Cubic FeWF6 from first principles

FeWF6 was built from FeNbF6 (P-1) by replacing Nb by W.

How was it computed?
We optimised the atoms and lattice with plane-wave r2SCAN in our DFT code, keeping the symmetry. We then ran the hybrid sX-LDA (VASP) on the result.

Computing times, on virtual CPUs of a shared AMD EPYC server
Method | k-points | One run
r2SCAN (our DFT code) | 9×9×9 | 54 s on 1 CPU
r2SCAN (VASP) | 9×9×9 | not given
r2SCAN (our DFT code, second run) | 9×9×9 | 46 s on 1 CPU
HLE17 (VASP) | 9×9×9 | not given
sX-LDA (VASP) | 5×5×5 | not given
One run is the wall time to compute the 8-atom cell from scratch, at fixed geometry with those k-points, plus any analysis of its bands, orbitals and charges, which differs between methods.

A machine-learned potential finds that this structure, once disturbed, distorts and gains at least 7 meV per atom. Spin-orbit coupling is left out of the properties listed below, though the crystal holds W. sX-LDA is the LDA with full exact exchange under Thomas-Fermi (exponential) screening. This is VASP's form of it, with one range for all crystals, so its errors needn't be those of other published forms. sX-LDA typically makes a semiconductor's gap 0.5 eV too narrow. Bulk FeWF6 was computed with parallel spins. At its relaxed geometry under PBEsol, one antiparallel start ends about 85 meV per magnetic atom higher, and no other order was tried. A review of the runs doubts the band gap and spin moment per atom from WC (FLEUR), as the run may have ended in a false, metastable or unconverged electronic or spin state.

Where are the atoms?
The crystal is cubic (Fm-3m). Its primitive cell in extended XYZ format, in Å:
8
Lattice="5.6223 -0.0327 -0.0165 -2.7829 4.8853 -0.0235 -2.8069 -1.5768 4.6094" pbc="T T T"
F -2.801 0.04 3.45
F -2.789 3.269 1.136
F -1.399 0.828 1.147
F -4.191 2.481 3.439
F 1.415 0.811 1.139
F -1.382 2.464 3.43
Fe 0 0 0
W -2.795 1.654 2.293

What is known of its stability?
At 0 K, r2SCAN finds it unstable, with imaginary vibration at the zone centre (down to 856i cm⁻¹).

What does the calculation predict?
Property | r2SCAN | sX-LDA
Band gap (eV) | 0.15 | 1.80
Formation energy (eV/atom) | −2.497 | n/a
Spin moment per atom (μB) | 0.25 | 0.25
Volume per atom (Å³) | 15.71 | n/a

The r2SCAN gap is so narrow that the bands may be crossed or inverted. All-electron WC in the program FLEUR disagrees on the spin moment per atom, giving 0.72 μB. The machine-learned potential PET-OMat-S disagrees on the volume per atom, giving 17.35 Å³. The hybrid HSE06 in our DFT code has no result, as its electronic state failed the program's own checks. The hybrid HSE06 in the program VASP has no result, as it failed a test of convergence.